Computed properties of Ba2TiPbO6 (Fm-3m)

This crystal was derived from Ba2TiSnO6 (Fm-3m; itself made from BaTiO3 by substitution) by replacing Sn by Pb.

How was it computed?
VASP relaxed the cell in PBEsol, with PBE PAW potentials (O, Ti_sv, Ba_sv, Pb_d), a 520 eV cutoff, Gaussian smearing of 0.02 eV. That geometry also served for the hybrid HSE06 (VASP). A copy was also relaxed with the machine-learned potential MACE-MPA-0+D3(BJ).

The HSE06 k-mesh misses a band edge, which was reached by a step of 0.56 eV along the PBEsol bands. Spin-orbit coupling is left out of the properties listed below, though the crystal holds Pb. A static permittivity above about 25 can be sensitive to the pseudopotentials for Ba and Ti. Programs then differ by 10 to 40%, and two that agree can share an error.

Where are the atoms?
{"space_group": "Fm-3m (No. 225)", "abc_angstrom": [8.257, 8.257, 8.257], "angles": [90, 90, 90], "sites": [["O", "24e", 0, 0, 0.2379], ["Ti", "4a", 0, 0, 0], ["Pb", "4b", 0, 0, 0.5], ["Ba", "8c", 0.25, 0.25, 0.25]]}

What is known of its stability?
At 0 K, PBEsol finds no imaginary vibration at the zone centre, though local-orbital LDA in the program SIESTA finds it unstable, with imaginary vibration at the zone centre (down to 43i cm⁻¹).

What does the calculation predict?
Method | Band gap (eV) | Formation energy (eV/atom) | Volume per atom (Å³) | Mean static permittivity
PBEsol | 1.50 | −2.501 | 14.07 | 45.0
HSE06 | 2.89 | n/a | n/a | n/a
MACE-MPA-0+D3(BJ) | n/a | −2.617 | 14.33 | n/a

In PBEsol the gap is indirect; the valence edge is mainly O p; the conduction edge is mainly Ti d, Pb s and O p.

Computing times, on virtual CPUs of a shared server
Method | k-points | One run
PBEsol (VASP) | 6×6×6 | not given
TASK (GPAW) | 6×6×6 | 6.5 min on 2 CPUs
HSE06 (VASP) | 3×3×3 | not given
MACE-MPA-0+D3(BJ) | n/a | 1.1 s on 1 CPU
One run is the wall time to compute the 10-atom cell from scratch, at fixed geometry with those k-points, plus any analysis of its bands, orbitals and charges, which differs between methods.